Relaxed structures: MgFeAlO4

In MgFeAlO4, a fraction x of the Fe atoms was replaced by Cr. Every composition used one cell of 14 atoms with 2 of these sites, and the atoms and the lattice relaxed.

MgFeAlO4 (Imma), spin-polarized, not the ground state, relaxed in PBEsol (our DFT code):
{"group": "Imma", "cell": {"a": 5.768, "b": 5.819, "c": 8.248}, "sites": [["Al", "4c", 0.25, 0.25, 0.25], ["Fe", "4e", 0, 0.25, 0.6189], ["Mg", "4a", 0, 0, 0], ["O", "8h", 0, 0.0257, 0.2488], ["O", "8i", 0.244, 0.25, 0.0192]]}

MgFeAlO4 (Imma), spin-polarized, not the ground state, relaxed in optPBE-vdW (VASP):
{"group": "Imma", "cell": {"a": 5.828, "b": 5.884, "c": 8.329}, "sites": [["Al", "4c", 0.25, 0.25, 0.25], ["Fe", "4e", 0, 0.25, 0.619], ["Mg", "4a", 0, 0, 0], ["O", "8h", 0, 0.0267, 0.2481], ["O", "8i", 0.2428, 0.25, 0.0193]]}

MgFeAlO4 (Imma), spin-polarized, not the ground state, relaxed in HSE06 (our DFT code):
{"group": "Imma", "cell": {"a": 5.773, "b": 5.804, "c": 8.234}, "sites": [["Al", "4c", 0.25, 0.25, 0.25], ["Fe", "4e", 0, 0.25, 0.6175], ["Mg", "4a", 0, 0, 0], ["O", "8h", 0, 0.025, 0.2492], ["O", "8i", 0.243, 0.25, 0.02]]}

Mg2CrFeAl2O8 (Imm2), spin-polarized, not the ground state, relaxed in optPBE-vdW (VASP):
{"group": "Imm2", "cell": {"a": 5.81, "b": 5.897, "c": 8.323}, "sites": [["Al", "4c", 0.2467, 0, 0.248], ["Cr", "2a", 0, 0, 0.6203], ["Fe", "2b", 0, 0.5, 0.3802], ["Mg", "4d", 0, 0.2484, 0.0005], ["O", "4c", 0.2411, 0, 0.0201], ["O", "4c", 0.2461, 0.5, 0.9826], ["O", "4d", 0, 0.222, 0.2474], ["O", "4d", 0, 0.2761, 0.7512]]}

Mg2CrFeAl2O8 (Imm2), spin-polarized, not the ground state, relaxed in r2SCAN (our DFT code):
{"group": "Imm2", "cell": {"a": 5.757, "b": 5.942, "c": 8.096}, "sites": [["Al", "4c", 0.2495, 0.5, 0.25], ["Cr", "2b", 0, 0.5, 0.6263], ["Fe", "2a", 0, 0, 0.3791], ["Mg", "4d", 0, 0.2487, 0.9998], ["O", "4c", 0.2388, 0.5, 0.0146], ["O", "4c", 0.2429, 0, 0.9851], ["O", "4d", 0, 0.2147, 0.7474], ["O", "4d", 0, 0.2786, 0.2504]]}

Mg2CrFeAl2O8 (Imm2), spin-polarized, not the ground state, relaxed in HSE06 (our DFT code):
{"group": "Imm2", "cell": {"a": 5.765, "b": 5.928, "c": 8.09}, "sites": [["Al", "4c", 0.2499, 0.5, 0.2499], ["Cr", "2b", 0, 0.5, 0.6238], ["Fe", "2a", 0, 0, 0.3805], ["Mg", "4d", 0, 0.2491, 0.9997], ["O", "4c", 0.2387, 0.5, 0.015], ["O", "4c", 0.243, 0, 0.9853], ["O", "4d", 0, 0.2153, 0.747], ["O", "4d", 0, 0.2776, 0.251]]}

MgCrAlO4 (Imma), spin-polarized, relaxed in r2SCAN (our DFT code):
{"group": "Imma", "cell": {"a": 5.637, "b": 5.657, "c": 8.621}, "sites": [["Al", "4b", 0, 0, 0.5], ["Cr", "4e", 0, 0.25, 0.1342], ["Mg", "4d", 0.25, 0.25, 0.75], ["O", "8h", 0, 0.0051, 0.2807], ["O", "8i", 0.2351, 0.25, 0.5113]]}

MgCrAlO4 (Imma), spin-polarized, relaxed in HSE06 (our DFT code):
{"group": "Imma", "cell": {"a": 5.628, "b": 5.652, "c": 8.616}, "sites": [["Al", "4b", 0, 0, 0.5], ["Cr", "4e", 0, 0.25, 0.1344], ["Mg", "4d", 0.25, 0.25, 0.75], ["O", "8h", 0, 0.0059, 0.2808], ["O", "8i", 0.2361, 0.25, 0.5111]]}
